Relaxed structures: Sn4Ge2SeTe5

Biaxial strain was applied to Sn4Ge2SeTe5 in the (0001) plane. Positive strain is tensile. The atoms and the rest of the lattice relaxed, so that the only stress is the imposed one.

Sn4Ge2SeTe5 (P3m1), -3% biaxial strain in the (0001) plane, relaxed in PBE (GPAW):
{"group": "P3m1", "cell": {"a": 4.237, "c": 22.943}, "sites": [["Ge", "1b", "1/3", "2/3", 0.2423], ["Ge", "1b", "1/3", "2/3", 0.7515], ["Se", "1a", 0, 0, 0.8349], ["Sn", "1a", 0, 0, 0.0762], ["Sn", "1a", 0, 0, 0.5846], ["Sn", "1c", "2/3", "1/3", 0.4072], ["Sn", "1c", "2/3", "1/3", 0.8992], ["Te", "1a", 0, 0, 0.331], ["Te", "1b", "1/3", "2/3", 0.0001], ["Te", "1b", "1/3", "2/3", 0.5086], ["Te", "1c", "2/3", "1/3", 0.1778], ["Te", "1c", "2/3", "1/3", 0.6867]]}

Sn4Ge2SeTe5 (P3m1), -1.5% biaxial strain in the (0001) plane, relaxed in PBE (GPAW):
{"group": "P3m1", "cell": {"a": 4.303, "c": 22.536}, "sites": [["Ge", "1b", "1/3", "2/3", 0.2423], ["Ge", "1b", "1/3", "2/3", 0.7516], ["Se", "1a", 0, 0, 0.8347], ["Sn", "1a", 0, 0, 0.0764], ["Sn", "1a", 0, 0, 0.585], ["Sn", "1c", "2/3", "1/3", 0.4077], ["Sn", "1c", "2/3", "1/3", 0.8992], ["Te", "1a", 0, 0, 0.331], ["Te", "1b", "1/3", "2/3", 0.5084], ["Te", "1b", "1/3", "2/3", 0.9999], ["Te", "1c", "2/3", "1/3", 0.1774], ["Te", "1c", "2/3", "1/3", 0.6863]]}

Sn4Ge2SeTe5 (P3m1), +1.5% biaxial strain in the (0001) plane, relaxed in PBE (GPAW):
{"group": "P3m1", "cell": {"a": 4.434, "c": 21.805}, "sites": [["Ge", "1b", "1/3", "2/3", 0.2423], ["Ge", "1b", "1/3", "2/3", 0.7519], ["Se", "1a", 0, 0, 0.8345], ["Sn", "1a", 0, 0, 0.0766], ["Sn", "1a", 0, 0, 0.5856], ["Sn", "1c", "2/3", "1/3", 0.4085], ["Sn", "1c", "2/3", "1/3", 0.899], ["Te", "1a", 0, 0, 0.3311], ["Te", "1b", "1/3", "2/3", 0.5083], ["Te", "1b", "1/3", "2/3", 0.9993], ["Te", "1c", "2/3", "1/3", 0.1769], ["Te", "1c", "2/3", "1/3", 0.686]]}

Sn4Ge2SeTe5 (P3m1), +3% biaxial strain in the (0001) plane, relaxed in PBE (GPAW):
{"group": "P3m1", "cell": {"a": 4.499, "c": 21.462}, "sites": [["Ge", "1b", "1/3", "2/3", 0.2423], ["Ge", "1b", "1/3", "2/3", 0.7521], ["Se", "1a", 0, 0, 0.8345], ["Sn", "1a", 0, 0, 0.0766], ["Sn", "1a", 0, 0, 0.5859], ["Sn", "1c", "2/3", "1/3", 0.4088], ["Sn", "1c", "2/3", "1/3", 0.8988], ["Te", "1a", 0, 0, 0.3312], ["Te", "1b", "1/3", "2/3", 0.5083], ["Te", "1b", "1/3", "2/3", 0.9991], ["Te", "1c", "2/3", "1/3", 0.1766], ["Te", "1c", "2/3", "1/3", 0.6859]]}

Sn4Ge2SeTe5 (P3m1), +3% biaxial strain in the (0001) plane, other dimensions held, relaxed in PBE (GPAW):
{"group": "P3m1", "cell": {"a": 4.499, "c": 22.166}, "sites": [["Ge", "1b", "1/3", "2/3", 0.241], ["Ge", "1b", "1/3", "2/3", 0.7501], ["Se", "1a", 0, 0, 0.8365], ["Sn", "1a", 0, 0, 0.0753], ["Sn", "1a", 0, 0, 0.5838], ["Sn", "1c", "2/3", "1/3", 0.4071], ["Sn", "1c", "2/3", "1/3", 0.8979], ["Te", "1a", 0, 0, 0.3328], ["Te", "1b", "1/3", "2/3", 0.0011], ["Te", "1b", "1/3", "2/3", 0.5095], ["Te", "1c", "2/3", "1/3", 0.1782], ["Te", "1c", "2/3", "1/3", 0.6868]]}
